Crystal record: LuScPSe (R3m)

LuScPSe was modelled from YScPSe (R3m) by replacing Y by Lu.

How was it computed?
Structure relaxed by r2SCAN in our DFT code. Relaxed separately: the hybrid HSE06 (our DFT code).

Computing times, on virtual CPUs of a shared AMD EPYC server
Method | k-points | One run
r2SCAN (our DFT code) | 12×12×12 | 85 s on 1 CPU
SCAN+rVV10 (VASP) | 12×12×12 | not given
LAK (VASP) | 12×12×12 | not given
HSE06 (our DFT code) | 10×10×10 | 53 s on 8 CPUs
One run is the wall time to compute the 4-atom cell from scratch, at fixed geometry with those k-points, plus any analysis of its bands, orbitals and charges, which differs between methods.

The formation energy's elemental references include orthorhombic P. The plasma energy is the unscreened one, from the bands' slopes on the Fermi surface, which was sampled on a fine grid of its own, and not on the k-mesh. It is not the plasmon's energy, which is shifted by transitions between bands. Among metals that have been measured, Drude fits to optical data mostly come within 10% of such values for simple and noble metals. They are up to about 40% lower for transition metals and their compounds, and lower still for strongly correlated ones. The mean over directions is a root mean square, and can be far from the value in any one direction: here the values in the basal plane and along c differ by a factor of up to 2.8. The resistivity is only the part that phonons cause in a perfect, ordered crystal, by the Boltzmann equation with harmonic phonons and no thermal expansion. In tests, half of 74 compounds measured 1.1 to 2 times r2SCAN's value, or 1.2 to 2.1 times PBEsol's, in part from their defects. A quarter measured more, carbides often several times as much, and a few about a third less than was computed. The mean over directions is the inverse of the mean conductivity, and is near a polycrystal's value. HSE06 tends to make a metal's bands too wide and its moments too large, so a GGA is often nearer to measurement.

What does the calculation predict?
Property | r2SCAN | HSE06
Formation energy (eV/atom) | −1.820 | −1.791
Volume per atom (Å³) | 20.81 | 20.81
Resistivity from phonons at 300 K (mean over directions), in μΩ cm | 36.4 | n/a
Drude plasma energy (mean over directions), in eV | 3.33 | n/a

It has no band gap in r2SCAN, and the states at the Fermi level are mainly Lu d and Sc d. It has none in HSE06 either.

What is known of its stability?
At 0 K, r2SCAN finds no imaginary vibration in a supercell of 256 atoms.

Where are the atoms?
The crystal is trigonal (R3m). Its primitive cell in POSCAR format:
LuScPSe
1.0
-3.8013 0 0
1.9006 -3.292 0
1.9006 1.0973 6.6527
P Sc Se Lu
1 1 1 1
Direct
0.8251 0.4126 0.2377
0.6298 0.8149 0.4446
0.4757 0.2379 0.7136
0.0008 0.0004 0.0012